Relaxed structures: Nb5Se4

In Nb5Se4, one Nb atom in 15 (12-fold site) was replaced by Ta or W. All runs used one cell of 27 atoms, in which the atoms and the lattice relaxed.

Ta substituting for Nb (12-fold site) in Nb5Se4 (I4/m), 1 in 15, relaxed in r2SCAN:
{"group": "I4/m", "cell": {"a": 9.945, "c": 10.347}, "sites": [["Nb", "4e", 0, 0, 0.3323], ["Nb", "8h", 0.1258, 0.8044, 0.5], ["Nb", "16i", 0.1258, 0.8049, 0.1653], ["Se", "8h", 0.0591, 0.2827, 0], ["Se", "16i", 0.059, 0.2802, 0.3331], ["Ta", "2a", 0, 0, 0]]}

Ta substituting for Nb (12-fold site) in Nb5Se4 (I4/m), 1 in 15, relaxed in PBEsol:
{"group": "I4/m", "cell": {"a": 9.865, "c": 10.193}, "sites": [["Nb", "4e", 0, 0, 0.3326], ["Nb", "8h", 0.1257, 0.8035, 0.5], ["Nb", "16i", 0.1258, 0.8036, 0.1657], ["Se", "8h", 0.0582, 0.2833, 0], ["Se", "16i", 0.058, 0.2812, 0.3331], ["Ta", "2a", 0, 0, 0]]}

Ta substituting for Nb (12-fold site) in Nb5Se4 (I4/m), 1 in 15, relaxed in HSE06:
{"group": "I4/m", "cell": {"a": 9.897, "c": 10.231}, "sites": [["Nb", "4e", 0, 0, 0.3323], ["Nb", "8h", 0.1257, 0.803, 0.5], ["Nb", "16i", 0.1258, 0.8032, 0.1659], ["Se", "8h", 0.0593, 0.2819, 0], ["Se", "16i", 0.059, 0.2801, 0.3333], ["Ta", "2a", 0, 0, 0]]}

W substituting for Nb (12-fold site) in Nb5Se4 (I4/m), 1 in 15, relaxed in r2SCAN:
{"group": "I4/m", "cell": {"a": 9.931, "c": 10.331}, "sites": [["Nb", "4e", 0, 0, 0.3312], ["Nb", "8h", 0.1249, 0.8034, 0.5], ["Nb", "16i", 0.1236, 0.8068, 0.1621], ["Se", "8h", 0.0599, 0.2873, 0], ["Se", "16i", 0.0604, 0.2795, 0.3328], ["W", "2a", 0, 0, 0]]}

W substituting for Nb (12-fold site) in Nb5Se4 (I4/m), 1 in 15, relaxed in PBEsol:
{"group": "I4/m", "cell": {"a": 9.848, "c": 10.176}, "sites": [["Nb", "4e", 0, 0, 0.3315], ["Nb", "8h", 0.1252, 0.8028, 0.5], ["Nb", "16i", 0.1241, 0.805, 0.1633], ["Se", "8h", 0.059, 0.287, 0], ["Se", "16i", 0.059, 0.2809, 0.3328], ["W", "2a", 0, 0, 0]]}

W substituting for Nb (12-fold site) in Nb5Se4 (I4/m), 1 in 15, relaxed in HSE06:
{"group": "I4/m", "cell": {"a": 9.872, "c": 10.225}, "sites": [["Nb", "4e", 0, 0, 0.3315], ["Nb", "8h", 0.1254, 0.802, 0.5], ["Nb", "16i", 0.124, 0.8048, 0.1636], ["Se", "8h", 0.0596, 0.2851, 0], ["Se", "16i", 0.0598, 0.2801, 0.3333], ["W", "2a", 0, 0, 0]]}
